Trigonal SnGeCO from first principles

This crystal was modelled from PbGeCO (P3m1; itself made from GaN by substitution) by replacing Pb by Sn.

Quantum ESPRESSO relaxed the cell in PBE+D3(BJ), with GBRV 1.5 ultrasoft PBE pseudopotentials, cutoffs of 60 Ry for the orbitals and 480 Ry for the density, and Gaussian smearing of 0.02 eV. A copy was also relaxed with LDA (VASP).

Computing times, on virtual CPUs of a shared server
Method | k-points | One run
PBE+D3(BJ) (Quantum ESPRESSO) | 10×10×5 | 3.3 min on 1 CPU
LDA (VASP) | 10×10×5 | not given
LAK (VASP) | 10×10×5 | not given
HSE06 (VASP) | 6×6×3 | not given
One run is the wall time to compute the 4-atom cell from scratch, at fixed geometry with those k-points, plus any analysis of its bands, orbitals and charges, which differs between methods.

A machine-learned potential finds that this structure, once disturbed, distorts and gains at least 90 meV per atom. Relaxed with PBE+D3(BJ) (GPAW) in place of PBE+D3(BJ) (Quantum ESPRESSO), this cell has proportions that differ by 3%, so its geometry is uncertain. The formation energy's elemental references include diamond-cubic C.

The crystal is trigonal (P3m1). Its primitive cell in POSCAR format:
SnGeCO
1.0
3.2408 0 0
-1.6204 2.8066 0
0 0 6.5091
C O Ge Sn
1 1 1 1
Direct
0 0 0.9322
0.6667 0.3333 0.3007
0.6667 0.3333 0.0018
0 0 0.5153

Sn has 1 C at 2.71 and 3 O at 2.33 Å; Ge has 3 C at 1.93 and 1 O at 1.95 Å.

Property | Method and value
Formation energy (eV/atom) | PBE+D3(BJ) gives −0.127, LDA gives −0.225
Volume per atom (Å³) | PBE+D3(BJ) gives 14.80, LDA gives 13.75

It has no band gap in PBE+D3(BJ). In GPAW, PBE+D3(BJ) gives a volume per atom of 14.26 Å³.